Relaxed structures: Sr2HfSnO6

In Sr2HfSnO6, every Sr atom was replaced by Mg, Ba or Pb. Each began in the structure of Sr2HfSnO6, and the atoms and the lattice relaxed within its symmetry.

Mg2HfSnO6 (P4/mmm), unstable to distortion according to a learned potential, relaxed in PBEsol (GPAW):
{"group": "P4/mmm", "cell": {"a": 4.033, "c": 7.993}, "sites": [["Hf", "1c", 0.5, 0.5, 0], ["Mg", "2g", 0, 0, 0.2569], ["O", "2e", 0, 0.5, 0.5], ["O", "2f", 0, 0.5, 0], ["O", "2h", 0.5, 0.5, 0.2535], ["Sn", "1d", 0.5, 0.5, 0.5]]}

Mg2HfSnO6 (P4/mmm), unstable to distortion according to a learned potential, relaxed in PBE (VASP):
{"group": "P4/mmm", "cell": {"a": 4.06, "c": 8.052}, "sites": [["Hf", "1c", 0.5, 0.5, 0], ["Mg", "2g", 0, 0, 0.2549], ["O", "2e", 0, 0.5, 0.5], ["O", "2f", 0, 0.5, 0], ["O", "2h", 0.5, 0.5, 0.252], ["Sn", "1d", 0.5, 0.5, 0.5]]}

Pb2HfSnO6 (P4/mmm), unstable to distortion according to a learned potential, relaxed in PBEsol (GPAW):
{"group": "P4/mmm", "cell": {"a": 4.11, "c": 8.141}, "sites": [["Hf", "1c", 0.5, 0.5, 0], ["O", "2e", 0, 0.5, 0.5], ["O", "2f", 0, 0.5, 0], ["O", "2h", 0.5, 0.5, 0.2528], ["Pb", "2g", 0, 0, 0.2534], ["Sn", "1d", 0.5, 0.5, 0.5]]}

Pb2HfSnO6 (P4/mmm), unstable to distortion according to a learned potential, relaxed in PBE (VASP):
{"group": "P4/mmm", "cell": {"a": 4.143, "c": 8.213}, "sites": [["Hf", "1c", 0.5, 0.5, 0], ["O", "2e", 0, 0.5, 0.5], ["O", "2f", 0, 0.5, 0], ["O", "2h", 0.5, 0.5, 0.2514], ["Pb", "2g", 0, 0, 0.2527], ["Sn", "1d", 0.5, 0.5, 0.5]]}
